Relaxed structures: Sc2Se3

One point defect at a time was put into Sc2Se3: Sc vacancy (site 2 of 3); Se interstitial; O interstitial. The perfect cell has 40 atoms. Its lattice was held, and the atoms relaxed.

Sc2Se3 (P-31c), relaxed in PBEsol:
{"group": "P-31c", "cell": {"a": 6.592, "c": 12.616}, "sites": [["Sc", "2b", 0, 0, 0], ["Sc", "2c", "1/3", "2/3", 0.25], ["Sc", "4f", "1/3", "2/3", 0.5142], ["Se", "12i", 0.0146, 0.3393, 0.122]]}

A neutral Sc vacancy (site 2 of 3) in Sc2Se3 (P-31c), 40-atom cell, relaxed in r2SCAN:
{"group": "P312", "cell": {"a": 6.688, "c": 25.468}, "sites": [["Sc", "1d", "1/3", "2/3", 0.5], ["Sc", "2g", 0, 0, 0.124], ["Sc", "2g", 0, 0, 0.3745], ["Sc", "2h", "1/3", "2/3", 0.1239], ["Sc", "2h", "1/3", "2/3", 0.3664], ["Sc", "2i", "2/3", "1/3", 0.1149], ["Sc", "2i", "2/3", "1/3", 0.2478], ["Sc", "2i", "2/3", "1/3", 0.3822], ["Se", "6l", 0.0115, 0.3332, 0.9358], ["Se", "6l", 0.0175, 0.3422, 0.435], ["Se", "6l", 0.3416, 0.0177, 0.6855], ["Se", "6l", 0.346, 0.0124, 0.1846]]}

A neutral Sc vacancy (site 2 of 3) in Sc2Se3 (P-31c), 40-atom cell, relaxed in PBEsol:
{"group": "P312", "cell": {"a": 6.592, "c": 25.231}, "sites": [["Sc", "1d", "1/3", "2/3", 0.5], ["Sc", "2g", 0, 0, 0.122], ["Sc", "2g", 0, 0, 0.3739], ["Sc", "2h", "1/3", "2/3", 0.122], ["Sc", "2h", "1/3", "2/3", 0.3671], ["Sc", "2i", "2/3", "1/3", 0.1141], ["Sc", "2i", "2/3", "1/3", 0.2464], ["Sc", "2i", "2/3", "1/3", 0.3803], ["Se", "6l", 0.0109, 0.3334, 0.9385], ["Se", "6l", 0.0144, 0.3398, 0.4354], ["Se", "6l", 0.3393, 0.0145, 0.687], ["Se", "6l", 0.3435, 0.0102, 0.1837]]}

A neutral Se interstitial in Sc2Se3 (P-31c), 40-atom cell, relaxed in r2SCAN:
41
Lattice="6.6878 0 0 -3.3439 5.7918 0 0 0 25.4677" pbc="T T T"
Sc 3.249 1.863 0.114
Se 5.57 1.89 1.406
Se -1.19 5.612 1.429
Se 2.056 3.849 1.453
Sc -0.139 3.697 3.037
Se 4.282 3.825 4.596
Se 0.732 5.631 4.639
Se 0.783 1.874 4.743
Sc 3.132 1.904 6
Sc 2.942 5.65 6.01
Sc -0.457 3.978 6.497
Se 5.374 1.804 7.641
Se 1.908 3.547 7.64
Se 2.99 0.222 8.218
Se -2.497 5.031 8.239
Sc 3.618 2.552 9.519
Se 4.813 0.405 11.25
Se 1.55 2.136 11.22
Se -1.941 4.052 11.37
Sc 0.408 4.144 12.573
Sc 0.311 0.257 12.791
Sc 3.669 2.141 12.989
Se 2.545 0.134 14.323
Se -0.701 2.204 14.298
Se 2.466 4.144 14.334
Sc 0.241 4.038 15.922
Se -1.975 4.023 17.539
Se 4.624 0.022 17.588
Se 1.178 2.084 17.558
Sc 3.493 2.056 18.86
Sc 0.143 0.096 19.079
Sc 0.136 3.929 19.292
Se 2.348 0.168 20.581
Se -1.085 1.963 20.63
Se 2.449 3.9 20.613
Sc 3.391 1.949 22.21
Se 4.413 0.053 23.844
Se 1.162 1.827 23.83
Se 4.326 3.778 23.881
Sc -0.037 3.809 25.151
Sc 3.286 5.735 25.367

A neutral Se interstitial in Sc2Se3 (P-31c), 40-atom cell, relaxed in PBEsol:
41
Lattice="6.5921 0 0 -3.2961 5.7089 0 0 0 25.2312" pbc="T T T"
Sc 3.203 1.838 0.081
Se 5.476 1.847 1.412
Se -1.174 5.55 1.438
Se 2.05 3.794 1.462
Sc -0.13 3.638 3.01
Se 4.196 3.771 4.518
Se 0.713 5.579 4.565
Se 0.77 1.848 4.705
Sc 3.095 1.882 5.966
Sc 2.887 5.56 5.956
Sc -0.471 3.947 6.408
Se 5.318 1.776 7.583
Se 1.849 3.491 7.592
Se 2.974 0.208 8.163
Se -2.486 4.945 8.182
Sc 3.566 2.515 9.433
Se 4.745 0.392 11.118
Se 1.509 2.102 11.098
Se -1.889 4.009 11.247
Sc 0.41 4.085 12.485
Sc 0.31 0.253 12.667
Sc 3.616 2.111 12.842
Se 2.504 0.15 14.212
Se -0.701 2.159 14.182
Se 2.456 4.086 14.225
Sc 0.24 3.979 15.774
Se 4.565 0.041 17.405
Se 1.174 2.033 17.37
Se -1.964 3.958 17.353
Sc 3.443 2.025 18.716
Sc 0.143 0.092 18.902
Sc 0.137 3.869 19.081
Se 2.312 0.141 20.409
Se 2.403 3.86 20.444
Se -1.049 1.937 20.461
Sc 3.344 1.919 22.004
Se 4.356 0.033 23.6
Se 1.127 1.802 23.584
Se 4.28 3.741 23.638
Sc -0.035 3.753 24.947
Sc 3.241 5.653 25.133

A neutral O interstitial in Sc2Se3 (P-31c), 40-atom cell, relaxed in r2SCAN:
41
Lattice="6.6878 0 0 -3.3439 5.7918 0 0 0 25.4677" pbc="T T T"
Sc 2.901 2.574 0.45
O 1.252 3.504 1.328
Se 5.311 2.051 1.475
Se -1.147 5.76 1.709
Se 3.354 4.812 1.931
Sc 0.222 3.607 3.047
Se 1.164 1.811 4.782
Se 1.23 5.502 4.798
Se -1.971 3.731 4.853
Sc 3.492 1.757 6.132
Sc -3.215 5.614 6.333
Sc 0.114 3.701 6.551
Se 5.609 1.702 7.884
Se 2.442 3.653 7.86
Se -0.994 5.745 7.882
Sc 3.439 1.811 9.528
Se 4.52 0.022 11.206
Se 1.268 1.803 11.182
Se 4.422 3.734 11.185
Sc 0.052 3.778 12.513
Sc -3.292 5.724 12.723
Sc 3.394 1.877 12.933
Se -1.074 5.634 14.246
Se -0.976 1.922 14.264
Se 2.18 3.853 14.269
Sc 0.012 3.844 15.911
Se 0.996 1.999 17.588
Se -2.161 3.938 17.567
Se 1.086 5.71 17.571
Sc 3.317 1.958 18.898
Sc 6.657 0.025 19.106
Sc -0.046 3.901 19.317
Se 2.189 0.15 20.65
Se 2.277 3.851 20.623
Se 5.442 1.913 20.658
Sc 3.302 2.01 22.304
Se 1.065 2.143 23.859
Se 4.159 3.978 23.939
Se 4.134 0.214 24.056
Sc 6.453 0.319 25.165
Sc -0.198 3.902 25.363

A neutral O interstitial in Sc2Se3 (P-31c), 40-atom cell, relaxed in PBEsol:
41
Lattice="6.5921 0 0 -3.2961 5.7089 0 0 0 25.2312" pbc="T T T"
Sc 2.865 2.478 0.392
O 1.245 3.428 1.308
Se 5.232 1.996 1.496
Se -1.161 5.685 1.718
Se 3.25 4.667 1.92
Sc 0.232 3.573 3.024
Se 1.163 1.781 4.726
Se 1.216 5.458 4.737
Se -1.954 3.688 4.781
Sc 3.445 1.749 6.106
Sc -3.165 5.548 6.273
Sc 0.117 3.661 6.468
Se 5.551 1.692 7.834
Se 2.4 3.632 7.809
Se -0.984 5.657 7.831
Sc 3.394 1.794 9.44
Se 4.464 0.008 11.081
Se 1.234 1.787 11.057
Se 4.374 3.704 11.06
Sc 0.054 3.73 12.426
Sc -3.242 5.648 12.605
Sc 3.349 1.855 12.782
Se -1.061 5.577 14.134
Se -0.971 1.883 14.152
Se 2.171 3.799 14.157
Sc 0.015 3.79 15.762
Se 0.997 1.951 17.401
Se -2.147 3.876 17.379
Se 1.08 5.645 17.385
Sc 3.272 1.928 18.748
Sc 6.565 0.021 18.927
Sc -0.042 3.84 19.105
Se 2.233 3.804 20.448
Se 2.156 0.125 20.477
Se 5.388 1.884 20.483
Sc 3.259 1.973 22.092
Se 1.017 2.121 23.589
Se 4.103 3.933 23.688
Se 4.054 0.236 23.877
Sc 6.387 0.303 24.96
Sc -0.212 3.832 25.142
